Computed properties of Mg2Zn2SiGeS8 (C2/m)

Mg2Zn2SiGeS8 was built from MgZnGeS4 (Imma; itself made from MgAl2O4 by substitution) by replacing 50% of the Ge by Si in an ordered pattern.

Our DFT code relaxed the cell in r2SCAN, with our DFT code's soft PAW datasets, plane waves to 500 eV, Gaussian smearing of 0.02 eV. That geometry also served for the hybrid HSE06+D3(BJ) (VASP). A copy was also relaxed with PBEsol (our DFT code) and the machine-learned potential MACE-MPA-0.

Computing times, on virtual CPUs of a shared Intel Xeon (Granite Rapids) server
Method | k-points | One run
r2SCAN (our DFT code) | 5×5×5 | 2.5 min on 2 CPUs
PBEsol (our DFT code) | 5×5×5 | 2.8 min on 1 CPU
mBJ (VASP) | 5×5×5 | not given
HSE06+D3(BJ) (VASP) | 3×3×3 | not given
MACE-MPA-0 | n/a | under 1 s on 1 CPU
One run is the wall time to compute the 14-atom cell from scratch, at fixed geometry with those k-points, plus any analysis of its bands, orbitals and charges, which differs between methods.

The formation energy's elemental references include the S8 molecule.

Monoclinic, C2/m (No. 12), with a = 12.544 Å, b = 7.249 Å, c = 7.227 Å, β = 125.1°
Mg 4i (0.3576, 0, 0.606)
S 4i (0.2225, 0, 0.740), 4i (0.2276, 0, 0.203), 8j (0.0017, 0.226, 0.743)
Zn 4e (1/4, 1/4, 0)
Si 2c (0, 0, 1/2)
Ge 2a (0, 0, 0)

Mg has 4 S at 2.39 to 2.48 Å; Zn has 6 S at 2.45 to 2.56 Å; Si has 6 S at 2.29 to 2.39 Å.

Property | r2SCAN | HSE06+D3(BJ) | PBEsol | MACE-MPA-0
Band gap (eV) | 0.26 | 0.87 | 0.00 | n/a
Formation energy (eV/atom) | −0.817 | n/a | −0.716 | −0.654
Volume per atom (Å³) | 19.21 | n/a | 18.94 | 19.46
Bulk modulus (GPa) | n/a | n/a | 77 | 73
Shear modulus (GPa) | n/a | n/a | 25 | 24
Debye temperature from elasticity (K) | n/a | n/a | 345 | 334

At 0 K, r2SCAN finds no imaginary vibration at the zone centre.